Relaxed structures: ZrOS

The amount of N in ZrOS was varied, by putting it in place of one O atom in cells of 24 and 12 atoms. In each cell the atoms and the lattice relaxed.

N substituting for O in ZrOS (P213), 12.5% N, spin-polarized, relaxed in LDA (VASP):
{"group": "R3", "cell": {"a": 7.972, "c": 19.618}, "sites": [["N", "3a", 0, 0, 0.1701], ["O", "3a", 0, 0, 0.6731], ["O", "9b", 0.0384, 0.2683, 0.4419], ["O", "9b", 0.0427, 0.2714, 0.9433], ["S", "3a", 0, 0, 0.3318], ["S", "3a", 0, 0, 0.8326], ["S", "9b", 0.1098, 0.7194, 0.7222], ["S", "9b", 0.1113, 0.7178, 0.2233], ["Zr", "3a", 0, 0, 0.4643], ["Zr", "3a", 0, 0, 0.9643], ["Zr", "9b", 0.1182, 0.3804, 0.3453], ["Zr", "9b", 0.1213, 0.3826, 0.8452]]}

N substituting for O in ZrOS (P213), 25% N, relaxed in LDA (VASP):
{"group": "R3", "cell": {"a": 7.984, "c": 9.792}, "sites": [["N", "3a", 0, 0, 0.1598], ["O", "9b", 0.04, 0.772, 0.6145], ["S", "3a", 0, 0, 0.8387], ["S", "9b", 0.1112, 0.3932, 0.0529], ["Zr", "3a", 0, 0, 0.5706], ["Zr", "9b", 0.1194, 0.7386, 0.8096]]}
